Crystal record: MgCuZn4O6 (P3)

MgCuZn4O6 was modelled from MgCdZn4O6 (P3; itself made from ZnO by substitution) by replacing Cd by Cu.

Method
VASP relaxed the cell in PBEsol, with PBE PAW potentials (O, Mg, Cu, Zn), a 520 eV cutoff, Gaussian smearing of 0.1 eV. A copy was also relaxed with the machine-learned potential SevenNet-l3i5.

Computing times, on virtual CPUs of a shared Intel Xeon server
Method | k-points | One run
PBEsol (VASP) | 6×6×6 | not given
r2SCAN (VASP) | 6×6×6 | not given
HSE06 (VASP) | 6×6×6 | not given
SevenNet-l3i5 | n/a | under 1 s on 1 CPU
PBEsol+DMFT (w2dynamics) | 6×8×8 | 8.3 min on 8 CPUs
One run is the wall time to compute the 12-atom cell from scratch, at fixed geometry with those k-points, plus any analysis of its bands, orbitals and charges, which differs between methods. HSE06 (VASP) takes its exact exchange from every second k-point along each axis. DMFT's k-points and times are for primitive cells, which can have fewer atoms, and one run covers its bands and all the iterations of its loop.

PBEsol often misses the gap of magnetic compounds like this one. The density of states is a broadened average over interpolated bands, and can be 20% or more from the value at the Fermi level itself. The spins were started parallel, and another order may lie lower.

Structure
The crystal is trigonal (P3). Its primitive cell in POSCAR format:
MgCuZn4O6
1.0
-2.8091 -4.8656 0
5.6183 0 0
0 0 5.1805
O Mg Zn Cu
6 1 4 1
Direct
0.0028 0.6695 0.8821
0 0 0.3833
0.3305 0.3333 0.8821
0.3333 0.6667 0.3813
0.6667 0.9972 0.8821
0.6667 0.3333 0.3754
0 0 0.0025
0.9987 0.6647 0.501
0.3353 0.334 0.501
0.3333 0.6667 0.9984
0.666 0.0013 0.501
0.6667 0.3333 0.9915

Properties
Property | PBEsol | SevenNet-l3i5
Formation energy (eV/atom) | −1.477 | n/a
Spin moment per atom (μB) | 0.08 | n/a
Volume per atom (Å³) | 11.80 | 12.32
Bulk modulus (GPa) | n/a | 118
Density of states within 0.4 eV of E_F (states/eV per atom) | 0.40 | n/a

It has no band gap in PBEsol, and the states at the Fermi level are mainly Cu d and O p. Dynamical mean-field theory (PBEsol+DMFT in w2dynamics; U = 9.4 eV and J = 0.98 eV on Cu d; a static U of 8 eV on O p) describes the paramagnet at 600 K. Such results depend on U and J, and a gap is typically 0.6 eV off. The paramagnet is an insulator, whose gap is set by a wide band with few states. It has a gap of about 2.8 eV and unscreened d moments of up to 0.9 μB.

Stability
At 0 K, SevenNet-l3i5 finds no imaginary vibration in a supercell of 24 atoms.